Relaxed structures: TiRh3

In TiRh3, one Rh atom in 24 was replaced by Mo or Sb. All runs used one cell of 32 atoms, in which the atoms and the lattice relaxed.

Mo substituting for Rh in TiRh3 (Pm-3m), 1 in 24, relaxed in r2SCAN:
{"group": "P4/mmm", "cell": {"a": 7.703, "c": 7.58}, "sites": [["Mo", "1a", 0, 0, 0], ["Rh", "1b", 0, 0, 0.5], ["Rh", "1c", 0.5, 0.5, 0], ["Rh", "1d", 0.5, 0.5, 0.5], ["Rh", "2e", 0, 0.5, 0.5], ["Rh", "2f", 0, 0.5, 0], ["Rh", "8s", 0, 0.2496, 0.2416], ["Rh", "8t", 0.249, 0.5, 0.2532], ["Ti", "4j", 0.2646, 0.2646, 0], ["Ti", "4k", 0.2469, 0.2469, 0.5]]}

Mo substituting for Rh in TiRh3 (Pm-3m), 1 in 24, relaxed in PBEsol:
{"group": "P4/mmm", "cell": {"a": 7.653, "c": 7.549}, "sites": [["Mo", "1a", 0, 0, 0], ["Rh", "1b", 0, 0, 0.5], ["Rh", "1c", 0.5, 0.5, 0], ["Rh", "1d", 0.5, 0.5, 0.5], ["Rh", "2e", 0, 0.5, 0.5], ["Rh", "2f", 0, 0.5, 0], ["Rh", "8s", 0, 0.2498, 0.243], ["Rh", "8t", 0.2491, 0.5, 0.2528], ["Ti", "4j", 0.2627, 0.2627, 0], ["Ti", "4k", 0.2476, 0.2476, 0.5]]}

Mo substituting for Rh in TiRh3 (Pm-3m), 1 in 24, relaxed in r2SCAN+SOC:
{"group": "P4/mmm", "cell": {"a": 7.704, "c": 7.58}, "sites": [["Mo", "1a", 0, 0, 0], ["Rh", "1b", 0, 0, 0.5], ["Rh", "1c", 0.5, 0.5, 0], ["Rh", "1d", 0.5, 0.5, 0.5], ["Rh", "2e", 0, 0.5, 0.5], ["Rh", "2f", 0, 0.5, 0], ["Rh", "8s", 0, 0.2496, 0.2414], ["Rh", "8t", 0.249, 0.5, 0.2532], ["Ti", "4j", 0.2649, 0.2649, 0], ["Ti", "4k", 0.2469, 0.2469, 0.5]]}

Mo substituting for Rh in TiRh3 (Pm-3m), 1 in 24, relaxed in HSE06:
{"group": "P4/mmm", "cell": {"a": 7.673, "c": 7.537}, "sites": [["Mo", "1a", 0, 0, 0], ["Rh", "1b", 0, 0, 0.5], ["Rh", "1c", 0.5, 0.5, 0], ["Rh", "1d", 0.5, 0.5, 0.5], ["Rh", "2e", 0, 0.5, 0.5], ["Rh", "2f", 0, 0.5, 0], ["Rh", "8s", 0, 0.2491, 0.2403], ["Rh", "8t", 0.2488, 0.5, 0.2528], ["Ti", "4j", 0.2667, 0.2667, 0], ["Ti", "4k", 0.2473, 0.2473, 0.5]]}

Sb substituting for Rh in TiRh3 (Pm-3m), 1 in 24, relaxed in r2SCAN:
{"group": "P4/mmm", "cell": {"a": 7.728, "c": 7.576}, "sites": [["Rh", "1b", 0, 0, 0.5], ["Rh", "1c", 0.5, 0.5, 0], ["Rh", "1d", 0.5, 0.5, 0.5], ["Rh", "2e", 0, 0.5, 0.5], ["Rh", "2f", 0, 0.5, 0], ["Rh", "8s", 0, 0.253, 0.2514], ["Rh", "8t", 0.2504, 0.5, 0.2516], ["Sb", "1a", 0, 0, 0], ["Ti", "4j", 0.265, 0.265, 0], ["Ti", "4k", 0.2499, 0.2499, 0.5]]}

Sb substituting for Rh in TiRh3 (Pm-3m), 1 in 24, relaxed in PBEsol:
{"group": "P4/mmm", "cell": {"a": 7.681, "c": 7.542}, "sites": [["Rh", "1b", 0, 0, 0.5], ["Rh", "1c", 0.5, 0.5, 0], ["Rh", "1d", 0.5, 0.5, 0.5], ["Rh", "2e", 0, 0.5, 0.5], ["Rh", "2f", 0, 0.5, 0], ["Rh", "8s", 0, 0.253, 0.2516], ["Rh", "8t", 0.2504, 0.5, 0.2515], ["Sb", "1a", 0, 0, 0], ["Ti", "4j", 0.2643, 0.2643, 0], ["Ti", "4k", 0.2501, 0.2501, 0.5]]}

Sb substituting for Rh in TiRh3 (Pm-3m), 1 in 24, relaxed in r2SCAN+SOC:
{"group": "P4/mmm", "cell": {"a": 7.729, "c": 7.576}, "sites": [["Rh", "1b", 0, 0, 0.5], ["Rh", "1c", 0.5, 0.5, 0], ["Rh", "1d", 0.5, 0.5, 0.5], ["Rh", "2e", 0, 0.5, 0.5], ["Rh", "2f", 0, 0.5, 0], ["Rh", "8s", 0, 0.253, 0.2514], ["Rh", "8t", 0.2504, 0.5, 0.2517], ["Sb", "1a", 0, 0, 0], ["Ti", "4j", 0.2651, 0.2651, 0], ["Ti", "4k", 0.25, 0.25, 0.5]]}

Sb substituting for Rh in TiRh3 (Pm-3m), 1 in 24, relaxed in HSE06:
{"group": "P4/mmm", "cell": {"a": 7.699, "c": 7.527}, "sites": [["Rh", "1b", 0, 0, 0.5], ["Rh", "1c", 0.5, 0.5, 0], ["Rh", "1d", 0.5, 0.5, 0.5], ["Rh", "2e", 0, 0.5, 0.5], ["Rh", "2f", 0, 0.5, 0], ["Rh", "8s", 0, 0.2526, 0.251], ["Rh", "8t", 0.2505, 0.5, 0.2514], ["Sb", "1a", 0, 0, 0], ["Ti", "4j", 0.2661, 0.2661, 0], ["Ti", "4k", 0.2501, 0.2501, 0.5]]}
